Relaxed structures from a DFT study of P on Mg's site in MgF2 (P42/mnm)

They can include metastable forms and reference structures, such as a clean host or a free molecule. Learned potentials proposed many of the starting structures, and made any amorphous part.

A periodic cell (F52Mg25P, charge +3), relaxed in r2SCAN:
78
Lattice="9.2388 0 -3.0447 0 4.6194 -9.1341 4.6194 9.2388 0" pbc="T T T"
F 8.449 5.408 -11.008
Mg 6.792 7.061 -10.661
F 10.196 8.259 -10.681
F 10.179 12.942 -10.682
F 8.414 10.069 -10.625
Mg 11.45 11.466 -10.545
F 6.074 5.994 -9.184
F 10.611 5.976 -9.208
F 7.895 7.732 -9.185
F 7.85 12.444 -9.153
F 12.478 12.502 -9.193
Mg 4.659 4.61 -9.143
F 1.143 5.763 -9.139
F 3.167 7.796 -9.149
Mg 9.3 9.128 -9.11
Mg 4.581 9.268 -9.147
F 6.027 10.663 -9.146
Mg 9.238 4.616 -8.958
F 10.64 10.592 -9.05
F 5.411 13.066 -7.965
F 3.681 5.531 -7.67
F 5.518 8.337 -7.672
F 12.978 10.2 -7.662
F 5.534 3.703 -7.6
F 8.296 5.495 -7.551
Mg 6.927 6.932 -7.601
F 10.179 8.274 -7.575
F 8.39 10.055 -7.614
F 3.693 10.196 -7.647
Mg 7.085 11.423 -7.649
Mg 11.548 11.555 -7.567
Mg 2.427 6.996 -7.53
F 3.154 3.268 -6.164
F 5.999 10.713 -6.174
Mg 4.591 4.659 -6.116
F 5.998 6.038 -6.096
F 10.624 5.974 -6.138
F 7.865 7.819 -6.082
Mg 9.273 9.198 -6.061
Mg 4.652 9.27 -6.15
F 7.864 3.144 -6.003
Mg 9.212 4.587 -6.028
F 3.24 7.883 -6.038
F 10.709 10.589 -6.015
Mg 2.316 2.302 -4.611
F 5.473 3.801 -4.564
F 3.683 5.582 -4.603
Mg 2.312 6.928 -4.566
Mg 6.936 6.926 -4.577
Mg 11.438 6.863 -4.647
F 5.567 8.363 -4.626
F 8.329 10.154 -4.579
Mg 6.778 2.434 -4.529
F 0.886 3.657 -4.516
F 10.17 3.661 -4.531
F 8.345 5.521 -4.507
F 10.183 8.326 -4.507
F 8.448 0.79 -4.214
Mg 4.625 9.241 -3.218
F 3.224 3.266 -3.129
Mg 4.564 4.729 -3.069
F 1.385 1.356 -2.986
F 6.013 1.413 -3.024
F 7.836 3.193 -3.031
Mg 9.281 4.59 -3.031
F 5.969 6.125 -2.994
F 10.696 6.061 -3.029
F 3.252 7.882 -2.971
F 7.789 7.864 -2.994
F 12.722 8.095 -3.041
Mg 9.204 9.248 -3.036
Mg 2.414 2.392 -1.636
F 5.448 3.789 -1.553
F 3.684 0.916 -1.496
F 3.668 5.599 -1.497
Mg 7.069 6.798 -1.516
F 5.408 8.449 -1.169
P 0.002 0.002 0

A periodic cell (F52Mg25P, charge +1), relaxed in r2SCAN:
78
Lattice="9.2388 0 -3.0447 0 4.6194 -9.1341 4.6194 9.2388 0" pbc="T T T"
F 8.447 5.428 -10.949
Mg 6.844 7.005 -10.674
F 10.16 8.329 -10.665
F 10.139 12.944 -10.652
F 8.337 10.124 -10.648
Mg 11.507 11.532 -10.619
F 6.066 5.982 -9.188
F 7.876 7.765 -9.185
Mg 4.602 9.277 -9.152
Mg 4.612 4.606 -9.137
F 1.284 6.086 -9.133
F 10.592 6.054 -9.148
F 3.207 7.839 -9.143
Mg 9.247 9.218 -9.133
F 10.64 10.626 -9.111
F 6.004 10.673 -9.148
F 7.815 12.468 -9.145
F 12.431 12.504 -9.133
P 4.656 13.835 -9.134
Mg 9.293 4.569 -8.999
F 5.53 8.321 -7.674
F 5.531 3.704 -7.608
F 3.689 5.539 -7.637
F 8.325 5.501 -7.59
Mg 6.93 6.917 -7.627
Mg 2.339 6.969 -7.587
Mg 11.539 6.95 -7.618
F 10.151 8.329 -7.613
F 8.345 10.125 -7.622
F 3.705 10.184 -7.632
F 12.974 10.161 -7.642
Mg 6.968 11.519 -7.602
Mg 11.551 11.545 -7.6
F 0.996 3.639 -7.289
F 3.281 3.182 -6.073
Mg 4.6 4.635 -6.105
Mg 9.246 4.604 -6.051
F 6.019 6.005 -6.122
F 10.628 6.022 -6.107
F 7.859 7.816 -6.119
F 3.222 7.865 -6.09
Mg 4.64 9.245 -6.148
Mg 9.239 9.23 -6.088
F 6.072 10.58 -6.079
F 7.87 3.159 -6.037
F 10.697 10.604 -6.047
F 5.55 8.295 -4.676
Mg 2.333 2.294 -4.576
F 5.5 3.741 -4.571
F 8.338 5.504 -4.565
F 3.688 5.56 -4.59
Mg 6.947 6.906 -4.597
Mg 11.506 6.925 -4.6
F 10.156 8.334 -4.57
F 8.349 10.143 -4.556
Mg 6.846 2.382 -4.549
F 0.931 3.681 -4.48
F 10.166 3.708 -4.542
F 8.44 0.815 -4.282
Mg 4.685 9.185 -3.196
F 3.235 3.232 -3.059
Mg 4.588 4.671 -3.065
F 6.058 5.963 -3.09
F 7.901 7.784 -3.089
F 1.378 1.412 -3.036
F 6.033 1.394 -3.042
F 7.842 3.196 -3.042
Mg 9.249 4.629 -3.038
F 10.65 6.037 -3.043
F 3.196 7.893 -3.044
F 12.369 7.959 -3.036
Mg 9.228 9.22 -3.044
F 5.62 8.251 -1.856
Mg 2.344 2.343 -1.561
Mg 6.958 6.903 -1.563
F 3.696 0.913 -1.522
F 5.486 3.744 -1.537
F 3.693 5.578 -1.53

A periodic cell (F52Mg25P, charge -1), relaxed in r2SCAN:
78
Lattice="9.2388 0 -3.0447 0 4.6194 -9.1341 4.6194 9.2388 0" pbc="T T T"
P 9.216 4.626 -12.152
Mg 6.917 6.935 -10.671
F 10.167 8.325 -10.653
F 10.139 12.939 -10.655
F 8.335 10.138 -10.645
Mg 11.544 11.527 -10.606
F 8.308 5.548 -10.503
F 7.836 7.842 -9.151
F 3.226 7.852 -9.151
Mg 4.618 9.25 -9.15
Mg 4.61 4.619 -9.137
Mg 9.257 4.594 -9.054
F 6.002 6.032 -9.145
F 1.459 6.097 -9.146
F 10.627 6.059 -9.118
Mg 9.263 9.21 -9.134
F 6.026 10.63 -9.13
F 10.633 10.621 -9.117
F 7.843 12.447 -9.127
F 12.414 12.484 -9.106
F 12.981 10.159 -7.798
F 5.531 3.729 -7.669
F 5.519 8.286 -7.666
F 8.323 10.076 -7.667
F 3.712 5.514 -7.594
F 8.364 5.596 -7.6
Mg 2.333 6.92 -7.603
Mg 6.936 6.925 -7.624
F 10.166 8.337 -7.587
F 3.726 10.139 -7.621
Mg 6.997 11.487 -7.587
Mg 11.573 11.541 -7.562
F 1.184 3.429 -6.829
F 7.648 3.49 -6.123
Mg 4.668 4.581 -6.097
F 6.029 6.02 -6.095
F 10.629 6.031 -6.078
F 3.236 7.824 -6.103
F 7.835 7.835 -6.086
Mg 4.665 9.194 -6.136
Mg 9.203 9.27 -6.081
F 6.204 10.382 -6.061
F 10.439 10.771 -6.137
F 3.452 3.066 -6.035
Mg 9.196 4.663 -6.045
F 12.741 10.471 -5.352
Mg 2.299 2.316 -4.616
Mg 6.88 2.364 -4.594
F 10.132 3.719 -4.559
F 3.695 5.516 -4.595
Mg 2.312 6.929 -4.568
Mg 6.928 6.93 -4.556
Mg 11.529 6.938 -4.576
F 5.5 8.258 -4.588
F 10.149 8.339 -4.582
F 5.545 3.775 -4.507
F 8.345 5.572 -4.514
F 8.335 10.123 -4.514
F 0.879 3.69 -4.383
F 1.466 1.364 -3.082
F 6.018 1.411 -3.052
F 3.228 3.237 -3.056
F 3.229 7.807 -3.061
Mg 4.617 9.258 -3.126
F 7.833 3.227 -3.041
Mg 4.598 4.647 -3.045
Mg 9.241 4.608 -3.028
F 6.024 6.014 -3.031
F 10.634 6.002 -3.029
F 7.858 7.825 -3.035
F 12.376 7.773 -3.021
Mg 9.249 9.236 -3.039
F 5.545 8.307 -1.681
Mg 2.306 2.323 -1.57
F 3.718 0.918 -1.519
F 5.522 3.722 -1.532
F 3.696 5.54 -1.524
Mg 6.931 6.931 -1.507

A periodic cell (F52Mg25P, charge -3), relaxed in r2SCAN:
78
Lattice="9.2388 0 -3.0447 0 4.6194 -9.1341 4.6194 9.2388 0" pbc="T T T"
F 8.391 10.19 -10.698
Mg 6.858 7.021 -10.612
F 10.109 8.353 -10.629
Mg 11.544 11.607 -10.626
F 10.074 12.97 -10.586
F 8.279 5.902 -10.327
Mg 9.185 4.629 -9.307
F 4.878 11.584 -9.294
Mg 4.523 4.657 -9.12
F 10.629 6.047 -9.116
F 1.498 6.113 -9.14
F 5.902 6.084 -9.092
F 3.225 7.929 -9.128
Mg 9.185 9.276 -9.131
Mg 4.613 9.398 -9.103
F 6.508 10.175 -9.055
F 10.611 10.648 -9.105
F 7.843 12.421 -9.103
F 7.743 7.964 -9.035
F 12.411 12.477 -8.997
F 5.46 3.718 -7.628
F 3.697 5.551 -7.561
F 8.305 5.599 -7.615
Mg 2.252 6.932 -7.636
Mg 6.883 6.948 -7.598
Mg 11.494 6.922 -7.646
F 5.442 8.3 -7.552
F 10.108 8.339 -7.61
F 12.909 10.15 -7.586
Mg 6.963 11.479 -7.597
Mg 11.514 11.546 -7.565
F 3.664 10.12 -7.5
F 8.458 10.215 -7.535
F 1.226 3.662 -7.217
F 7.629 3.447 -6.138
Mg 4.603 4.612 -6.086
Mg 9.178 4.642 -6.14
F 5.996 6.018 -6.058
F 10.572 6.046 -6.12
F 3.173 7.836 -6.094
F 7.79 7.869 -6.077
Mg 9.221 9.25 -6.062
F 6.07 10.528 -6.072
F 3.356 3.114 -6.011
Mg 4.581 9.216 -6.011
F 10.594 10.676 -6.039
F 8.41 1.433 -4.905
Mg 2.266 2.325 -4.588
F 0.874 3.734 -4.553
F 10.111 3.752 -4.617
F 3.668 5.514 -4.582
F 8.295 5.535 -4.591
Mg 11.51 6.951 -4.599
F 5.492 8.293 -4.559
F 10.074 8.323 -4.609
Mg 6.903 2.405 -4.541
F 5.485 3.744 -4.533
Mg 6.903 6.951 -4.516
F 8.311 10.134 -4.528
F 3.188 7.822 -3.189
F 1.402 1.447 -3.123
F 3.197 3.208 -3.067
Mg 9.233 4.616 -3.064
F 7.999 7.704 -3.093
P 12.881 8.272 -3.101
F 6.01 1.416 -3.037
F 7.721 3.362 -3.005
Mg 4.552 4.615 -3.043
F 6.001 5.965 -3.018
F 10.605 5.984 -3.044
Mg 9.235 9.214 -3.03
Mg 4.557 9.251 -2.81
F 5.966 8.422 -1.915
F 3.718 0.947 -1.553
F 3.562 5.431 -1.608
Mg 2.236 2.292 -1.533
F 5.442 3.735 -1.516
Mg 6.892 6.879 -1.451

A periodic cell (F52Mg25P, charge -2, atomic moments summing to 0.5 μB), relaxed in r2SCAN:
78
Lattice="9.2388 0 -3.0447 0 4.6194 -9.1341 4.6194 9.2388 0" pbc="T T T"
F 8.393 10.188 -10.682
Mg 6.875 6.982 -10.613
F 10.121 8.356 -10.617
Mg 11.506 11.584 -10.601
F 10.08 12.968 -10.587
F 8.188 5.693 -10.335
F 4.734 11.673 -9.374
Mg 9.221 4.649 -9.155
Mg 4.531 4.665 -9.11
F 1.473 6.125 -9.125
F 5.898 6.093 -9.081
F 10.629 6.061 -9.089
F 3.23 7.906 -9.12
F 7.77 7.927 -9.07
Mg 4.623 9.323 -9.119
Mg 9.194 9.269 -9.116
F 6.408 10.268 -9.083
F 10.607 10.647 -9.099
F 7.82 12.448 -9.103
F 12.423 12.469 -9.035
F 5.474 3.73 -7.624
F 3.688 5.55 -7.554
F 8.313 5.593 -7.586
Mg 2.26 6.931 -7.621
Mg 6.892 6.949 -7.594
Mg 11.534 6.955 -7.613
F 5.468 8.312 -7.568
F 10.136 8.353 -7.592
F 3.675 10.146 -7.555
F 12.912 10.152 -7.634
Mg 6.946 11.511 -7.591
Mg 11.515 11.558 -7.571
F 8.407 10.193 -7.547
F 1.056 3.625 -7.276
F 7.68 3.409 -6.128
Mg 4.61 4.625 -6.081
Mg 9.192 4.642 -6.103
F 6.008 6.021 -6.059
F 10.581 6.049 -6.114
F 3.187 7.853 -6.085
F 7.814 7.861 -6.071
Mg 4.593 9.236 -6.063
Mg 9.226 9.256 -6.062
F 6.068 10.554 -6.062
F 10.561 10.702 -6.068
F 3.299 3.171 -6.042
F 8.312 1.262 -4.956
Mg 2.297 2.334 -4.581
Mg 6.906 2.385 -4.559
F 10.125 3.752 -4.593
F 3.686 5.539 -4.564
F 8.315 5.538 -4.564
Mg 11.477 6.898 -4.587
F 5.494 8.306 -4.59
F 10.13 8.339 -4.586
F 0.893 3.741 -4.531
F 5.49 3.734 -4.543
Mg 6.91 6.945 -4.527
F 8.323 10.142 -4.532
F 1.403 1.471 -3.12
F 3.209 3.213 -3.056
F 7.991 7.728 -3.093
F 3.213 7.824 -3.058
P 12.939 8.374 -3.054
F 6.022 1.404 -3.041
F 7.766 3.298 -3.008
Mg 4.573 4.614 -3.043
Mg 9.235 4.604 -3.043
F 6.019 5.964 -3.027
F 10.626 6.007 -3.03
Mg 9.237 9.233 -3.025
Mg 4.628 9.288 -2.988
F 5.888 8.404 -1.931
F 3.564 5.426 -1.587
F 3.711 0.94 -1.545
Mg 2.249 2.292 -1.517
F 5.465 3.719 -1.527
Mg 6.933 6.91 -1.494

A periodic cell (F52Mg25P, atomic moments summing to 0.6 μB), relaxed in r2SCAN:
78
Lattice="9.2388 0 -3.0447 0 4.6194 -9.1341 4.6194 9.2388 0" pbc="T T T"
P 9.235 4.622 -12.172
Mg 6.919 6.935 -10.669
F 10.161 8.319 -10.659
F 10.144 12.938 -10.656
F 8.368 5.496 -10.567
F 8.331 10.136 -10.648
Mg 11.532 11.527 -10.621
F 7.849 7.817 -9.151
Mg 4.612 4.624 -9.137
F 1.419 6.035 -9.134
F 6.027 6.015 -9.148
F 10.633 6.044 -9.118
F 3.216 7.838 -9.139
Mg 4.62 9.247 -9.145
Mg 9.251 9.209 -9.133
F 10.623 10.625 -9.129
F 6.011 10.659 -9.128
F 7.818 12.468 -9.127
F 12.418 12.483 -9.122
Mg 9.266 4.589 -9.018
F 12.951 10.175 -7.721
F 5.512 3.723 -7.641
F 3.707 5.531 -7.606
F 8.349 5.559 -7.581
Mg 2.336 6.94 -7.585
Mg 6.934 6.926 -7.615
F 5.529 8.312 -7.649
F 10.16 8.328 -7.598
F 8.326 10.098 -7.641
F 3.717 10.155 -7.623
Mg 6.982 11.502 -7.574
Mg 11.532 11.558 -7.607
F 1.058 3.552 -7.146
F 7.739 3.349 -6.128
Mg 4.635 4.612 -6.092
F 6.025 6.019 -6.093
F 10.633 6.011 -6.09
F 3.23 7.846 -6.088
F 7.839 7.837 -6.086
Mg 4.645 9.229 -6.128
Mg 9.229 9.245 -6.086
F 6.121 10.513 -6.052
F 10.525 10.714 -6.132
F 3.34 3.141 -6.046
Mg 9.219 4.628 -6.05
F 12.815 10.317 -5.036
Mg 2.333 2.299 -4.57
Mg 6.881 2.356 -4.606
F 10.145 3.702 -4.554
F 3.702 5.53 -4.581
Mg 2.312 6.929 -4.566
Mg 6.929 6.931 -4.564
Mg 11.527 6.919 -4.591
F 5.515 8.298 -4.6
F 10.156 8.326 -4.572
F 0.914 3.681 -4.456
F 5.535 3.757 -4.536
F 8.335 5.545 -4.531
F 8.352 10.133 -4.537
Mg 4.602 9.265 -3.158
F 1.448 1.374 -3.058
F 6.047 1.387 -3.052
F 3.227 7.817 -3.059
F 3.239 3.232 -3.047
F 7.851 3.197 -3.048
Mg 4.611 4.648 -3.045
Mg 9.242 4.612 -3.033
F 6.016 6.035 -3.03
F 10.646 6.019 -3.039
F 7.839 7.84 -3.033
F 12.435 7.828 -3.037
Mg 9.249 9.233 -3.04
Mg 2.328 2.329 -1.556
F 5.5 8.353 -1.623
F 3.718 0.919 -1.521
F 5.53 3.722 -1.529
F 3.702 5.541 -1.518
Mg 6.939 6.925 -1.511

A periodic cell (F52Mg25P, charge +2, atomic moments summing to 0.8 μB), relaxed in r2SCAN:
78
Lattice="9.2388 0 -3.0447 0 4.6194 -9.1341 4.6194 9.2388 0" pbc="T T T"
F 8.467 5.395 -10.988
Mg 6.803 7.052 -10.669
F 10.167 8.295 -10.677
F 10.181 12.947 -10.678
F 8.359 10.12 -10.647
Mg 11.495 11.5 -10.576
F 6.076 5.984 -9.194
F 10.602 6.018 -9.171
F 7.877 7.761 -9.193
F 7.826 12.467 -9.153
Mg 4.643 4.601 -9.143
F 1.23 5.854 -9.136
F 3.168 7.801 -9.147
Mg 9.254 9.195 -9.127
Mg 4.584 9.264 -9.147
F 10.641 10.611 -9.085
F 5.998 10.674 -9.15
F 12.458 12.489 -9.147
P 4.639 13.841 -9.137
Mg 9.301 4.556 -8.992
F 3.687 5.537 -7.66
F 5.523 8.319 -7.676
F 5.534 3.699 -7.604
F 8.328 5.487 -7.593
Mg 6.94 6.915 -7.621
Mg 11.534 6.947 -7.62
Mg 2.371 6.975 -7.555
F 10.154 8.314 -7.606
F 8.35 10.115 -7.618
F 3.701 10.181 -7.635
F 12.982 10.161 -7.636
Mg 6.988 11.503 -7.631
Mg 11.556 11.541 -7.582
F 0.899 3.721 -7.546
F 3.207 3.235 -6.116
Mg 4.592 4.651 -6.117
F 6.022 6.01 -6.116
F 10.626 5.998 -6.124
F 7.87 7.813 -6.108
F 3.23 7.871 -6.071
Mg 4.649 9.249 -6.146
Mg 9.252 9.221 -6.084
F 6.03 10.648 -6.12
F 7.87 3.151 -6.021
Mg 9.236 4.59 -6.047
F 10.703 10.6 -6.029
F 5.573 8.312 -4.661
Mg 2.336 2.29 -4.593
F 5.473 3.778 -4.569
F 3.679 5.577 -4.603
Mg 6.955 6.905 -4.595
Mg 11.484 6.898 -4.636
F 8.349 10.147 -4.57
Mg 6.801 2.426 -4.544
F 0.925 3.658 -4.494
F 10.164 3.67 -4.529
F 8.352 5.509 -4.542
F 10.184 8.336 -4.541
F 8.465 0.778 -4.24
Mg 4.689 9.178 -3.203
F 3.231 3.246 -3.092
Mg 4.566 4.709 -3.072
F 6.01 6.047 -3.054
F 7.842 7.83 -3.051
F 1.392 1.381 -3.028
F 6.034 1.404 -3.037
F 7.839 3.195 -3.039
Mg 9.267 4.623 -3.033
F 10.693 6.065 -3.039
F 3.218 7.884 -3.025
F 12.611 8.015 -3.044
Mg 9.224 9.231 -3.044
Mg 2.376 2.353 -1.606
F 5.451 3.771 -1.55
F 5.525 8.341 -1.611
F 3.701 0.911 -1.515
F 3.677 5.584 -1.514
Mg 6.977 6.884 -1.539

A periodic cell (F52Mg25P, charge +1), relaxed in r2SCAN:
78
Lattice="9.2388 0 -3.0447 0 4.6194 -9.1341 4.6194 9.2388 0" pbc="T T T"
F 8.379 5.545 -10.658
Mg 6.892 6.971 -10.653
F 10.169 8.299 -10.661
F 10.151 12.937 -10.656
F 8.353 10.116 -10.642
Mg 11.513 11.51 -10.627
F 12.466 12.47 -9.151
P 0.035 4.639 -9.132
Mg 4.638 4.616 -9.136
Mg 9.25 4.62 -9.052
F 1.364 5.974 -9.134
F 6.041 6.01 -9.147
F 10.649 6.015 -9.139
F 3.208 7.819 -9.136
F 7.854 7.816 -9.143
Mg 9.265 9.201 -9.124
Mg 4.612 9.251 -9.141
F 10.643 10.62 -9.111
F 6.012 10.671 -9.139
F 7.839 12.463 -9.139
F 0.947 3.74 -7.584
F 5.533 3.706 -7.61
F 3.706 5.533 -7.629
F 8.329 5.523 -7.586
Mg 6.934 6.931 -7.607
Mg 2.366 6.962 -7.565
F 5.532 8.332 -7.638
F 10.167 8.31 -7.601
F 3.704 10.148 -7.62
F 8.355 10.122 -7.615
F 12.968 10.168 -7.636
Mg 6.992 11.508 -7.618
Mg 11.553 11.552 -7.606
F 3.224 3.227 -6.105
F 7.847 3.206 -6.074
Mg 4.622 4.631 -6.096
Mg 9.239 4.607 -6.066
F 6.02 6.024 -6.094
F 10.641 6.001 -6.1
F 7.852 7.834 -6.09
F 3.242 7.855 -6.063
Mg 4.643 9.249 -6.113
Mg 9.256 9.225 -6.084
F 10.666 10.623 -6.074
F 6.03 10.653 -6.112
F 8.379 0.931 -4.57
Mg 2.329 2.306 -4.583
Mg 6.889 2.349 -4.564
F 5.525 3.733 -4.565
F 10.161 3.684 -4.553
F 3.714 5.548 -4.576
Mg 2.323 6.931 -4.555
Mg 6.944 6.924 -4.574
Mg 11.511 6.896 -4.584
F 5.553 8.335 -4.594
F 10.158 8.319 -4.558
F 8.347 10.151 -4.568
F 0.916 3.692 -4.543
F 8.335 5.514 -4.549
F 3.239 3.236 -3.075
Mg 4.616 4.654 -3.055
Mg 4.636 9.242 -3.125
F 1.418 1.396 -3.043
F 6.047 1.386 -3.039
F 7.849 3.196 -3.04
Mg 9.249 4.601 -3.037
F 6.021 6.041 -3.034
F 10.638 6.003 -3.039
F 3.237 7.849 -3.018
F 7.848 7.835 -3.04
F 12.429 7.811 -3.038
Mg 9.243 9.233 -3.044
Mg 2.364 2.347 -1.573
F 5.573 8.363 -1.554
F 3.711 0.914 -1.518
F 5.514 3.731 -1.53
F 3.696 5.535 -1.521
Mg 6.988 6.888 -1.528

A periodic cell (F52Mg25P, charge -1), relaxed in r2SCAN:
78
Lattice="9.2388 0 -3.0447 0 4.6194 -9.1341 4.6194 9.2388 0" pbc="T T T"
F 10.162 8.319 -10.656
F 8.36 10.151 -10.675
F 10.252 13.006 -10.691
Mg 6.934 6.966 -10.65
Mg 11.583 11.555 -10.646
F 8.243 5.679 -10.346
Mg 4.677 4.655 -9.15
F 1.718 5.872 -9.152
Mg 4.625 9.229 -9.153
F 6.141 10.466 -9.154
F 8.098 12.351 -9.155
F 5.965 6.111 -9.093
F 10.645 6.084 -9.088
F 3.215 7.854 -9.146
F 7.798 7.939 -9.087
Mg 9.232 9.267 -9.13
F 10.633 10.661 -9.147
F 12.442 12.485 -9.107
P 5.228 13.353 -9.139
Mg 9.149 4.742 -9.015
F 12.918 10.198 -7.729
Mg 6.943 11.594 -7.673
F 5.586 3.793 -7.615
F 3.744 5.536 -7.587
Mg 2.334 6.927 -7.592
Mg 6.924 6.98 -7.591
Mg 11.56 6.951 -7.605
F 5.503 8.32 -7.61
F 10.165 8.364 -7.605
F 3.711 10.119 -7.613
F 8.339 10.166 -7.6
Mg 11.531 11.592 -7.612
F 8.317 5.609 -7.49
F 0.977 3.741 -7.154
F 3.301 3.209 -6.103
F 7.804 3.314 -6.117
Mg 4.655 4.642 -6.09
F 10.65 6.034 -6.076
F 6.021 6.069 -6.056
F 3.238 7.852 -6.086
F 7.847 7.884 -6.064
Mg 4.643 9.253 -6.123
Mg 9.244 9.28 -6.09
F 6.062 10.627 -6.118
F 10.561 10.732 -6.129
Mg 9.249 4.634 -6.039
F 12.837 10.274 -4.894
Mg 6.934 2.346 -4.578
Mg 2.32 2.354 -4.617
F 5.552 3.752 -4.572
F 3.719 5.543 -4.572
Mg 11.581 6.933 -4.582
F 5.534 8.368 -4.615
F 10.206 8.362 -4.588
F 8.337 10.158 -4.557
F 10.167 3.693 -4.54
F 0.911 3.761 -4.505
F 8.349 5.555 -4.547
Mg 6.944 6.969 -4.54
Mg 4.545 9.357 -3.161
F 1.409 1.468 -3.111
F 6.018 1.453 -3.061
F 3.246 3.238 -3.079
Mg 4.648 4.633 -3.062
F 12.616 7.545 -3.056
F 3.229 7.842 -3.079
Mg 9.3 9.255 -3.065
F 7.83 3.265 -3.047
Mg 9.249 4.622 -3.035
F 6.058 6.017 -3.037
F 10.633 6.031 -3.049
F 7.932 7.825 -3.046
F 5.616 8.375 -1.952
F 3.765 0.911 -1.565
Mg 2.353 2.307 -1.573
F 3.713 5.495 -1.562
F 5.506 3.696 -1.548
Mg 6.965 6.956 -1.489

A periodic cell (F52Mg25P, charge -2, atomic moments summing to 0.5 μB), relaxed in r2SCAN:
78
Lattice="9.2388 0 -3.0447 0 4.6194 -9.1341 4.6194 9.2388 0" pbc="T T T"
F 8.413 10.076 -10.683
Mg 11.58 11.557 -10.665
Mg 6.891 6.934 -10.649
F 10.204 8.287 -10.616
F 10.142 12.945 -10.621
F 8.16 5.592 -10.392
Mg 9.24 4.602 -9.199
Mg 9.281 9.207 -9.151
Mg 4.589 4.62 -9.133
F 5.923 6.068 -9.11
F 3.19 7.786 -9.123
F 7.8 7.891 -9.111
Mg 4.588 9.225 -9.126
F 6.083 10.526 -9.148
F 10.661 10.622 -9.136
F 7.876 12.384 -9.145
F 12.478 12.409 -9.103
P 1.041 5.264 -8.997
F 10.656 5.994 -8.987
F 5.571 3.699 -7.65
F 8.313 5.523 -7.635
Mg 6.924 6.908 -7.627
F 5.514 8.292 -7.609
F 10.193 8.347 -7.625
F 3.721 10.099 -7.586
F 8.356 10.092 -7.633
F 12.976 10.111 -7.636
Mg 6.967 11.454 -7.626
Mg 11.589 11.518 -7.603
F 3.832 5.524 -7.53
Mg 2.331 6.823 -7.534
F 5.632 12.746 -7.354
Mg 9.267 4.674 -6.164
F 3.313 3.133 -6.1
F 7.858 3.256 -6.098
Mg 4.687 4.556 -6.085
F 6.077 5.973 -6.082
F 10.603 6.127 -6.129
F 3.253 7.805 -6.077
F 7.869 7.807 -6.112
Mg 4.642 9.199 -6.072
Mg 9.265 9.218 -6.098
F 6.102 10.515 -6.084
F 10.531 10.714 -6.149
F 12.688 10.088 -4.896
F 10.442 4.023 -4.786
Mg 2.324 2.278 -4.609
Mg 6.937 2.282 -4.575
F 0.933 3.687 -4.58
F 5.539 3.658 -4.588
F 3.757 5.496 -4.574
F 8.381 5.485 -4.598
Mg 2.354 6.926 -4.551
Mg 6.979 6.888 -4.56
Mg 11.596 6.939 -4.553
F 5.569 8.27 -4.616
F 10.169 8.328 -4.595
F 8.331 10.089 -4.568
F 9.824 2.211 -3.642
F 1.422 1.399 -3.088
F 3.304 3.17 -3.132
Mg 9.333 4.482 -3.114
Mg 4.664 4.587 -3.06
F 6.179 5.796 -3.124
F 7.97 7.742 -3.077
F 3.238 7.777 -3.09
Mg 9.287 9.202 -3.051
F 5.981 1.416 -3.045
F 7.717 3.302 -3.032
F 10.631 5.963 -3.021
F 12.395 7.723 -3.031
Mg 4.644 9.177 -2.973
F 5.601 7.927 -1.971
F 3.72 0.917 -1.564
Mg 2.335 2.382 -1.61
F 3.715 5.473 -1.559
Mg 7.004 6.8 -1.565
F 5.472 3.669 -1.497

A periodic cell (F52Mg25P, charge -2, atomic moments summing to 0.5 μB), relaxed in r2SCAN:
78
Lattice="9.2388 0 -3.0447 0 4.6194 -9.1341 4.6194 9.2388 0" pbc="T T T"
P 13.225 12.882 -11.958
Mg 6.927 6.994 -10.626
F 10.196 8.343 -10.64
F 8.412 10.142 -10.647
F 10.194 12.908 -10.566
Mg 11.654 11.541 -10.523
F 8.29 5.757 -10.327
F 3.272 7.863 -9.151
Mg 4.606 4.627 -9.134
Mg 9.244 4.637 -9.147
F 10.693 6.018 -9.099
F 1.542 6.057 -9.134
F 5.955 6.065 -9.108
F 7.771 7.968 -9.078
Mg 9.275 9.219 -9.136
Mg 4.606 9.283 -9.105
F 6.074 10.62 -9.116
F 10.674 10.611 -9.069
F 7.901 12.421 -9.11
F 7.855 3.214 -8.921
F 5.529 3.688 -7.607
F 3.756 5.518 -7.571
F 8.375 5.579 -7.564
Mg 2.313 6.885 -7.635
Mg 6.921 6.913 -7.625
F 5.518 8.306 -7.614
F 10.15 8.309 -7.619
F 12.972 10.107 -7.612
F 8.38 10.17 -7.639
Mg 6.991 11.537 -7.591
F 3.696 10.027 -7.504
Mg 11.563 11.505 -7.515
F 1.089 3.63 -7.31
F 10.706 5.933 -6.152
F 7.755 3.342 -6.082
Mg 4.67 4.608 -6.079
Mg 9.263 4.586 -6.103
F 6.067 5.993 -6.07
F 3.251 7.8 -6.092
F 7.726 7.903 -6.147
Mg 9.176 9.244 -6.129
F 6.125 10.545 -6.067
F 3.343 3.155 -6.045
Mg 4.672 9.185 -6.046
F 10.588 10.633 -6.046
F 8.36 1.17 -4.857
F 9.855 8.054 -4.817
Mg 2.364 2.307 -4.561
F 0.945 3.7 -4.552
F 10.196 3.72 -4.576
F 3.761 5.53 -4.565
F 8.406 5.535 -4.586
Mg 2.345 6.923 -4.583
Mg 11.471 6.912 -4.638
F 5.546 8.277 -4.572
Mg 6.961 2.344 -4.527
F 5.545 3.715 -4.548
Mg 6.996 6.945 -4.546
F 8.389 10.124 -4.532
F 11.645 8.607 -3.604
F 1.446 1.44 -3.109
Mg 9.308 4.615 -3.052
F 6.131 5.926 -3.065
F 8.065 7.705 -3.064
F 3.211 7.829 -3.072
Mg 9.421 9.143 -3.082
F 5.976 1.52 -3.011
F 3.262 3.226 -3.03
F 7.838 3.303 -3.013
Mg 4.646 4.63 -3.03
F 10.704 6.047 -3.014
Mg 4.664 9.251 -2.96
F 5.902 8.315 -1.947
F 3.786 0.868 -1.582
Mg 2.325 2.229 -1.521
F 5.533 3.763 -1.49
F 3.703 5.547 -1.541
Mg 7.022 6.916 -1.53
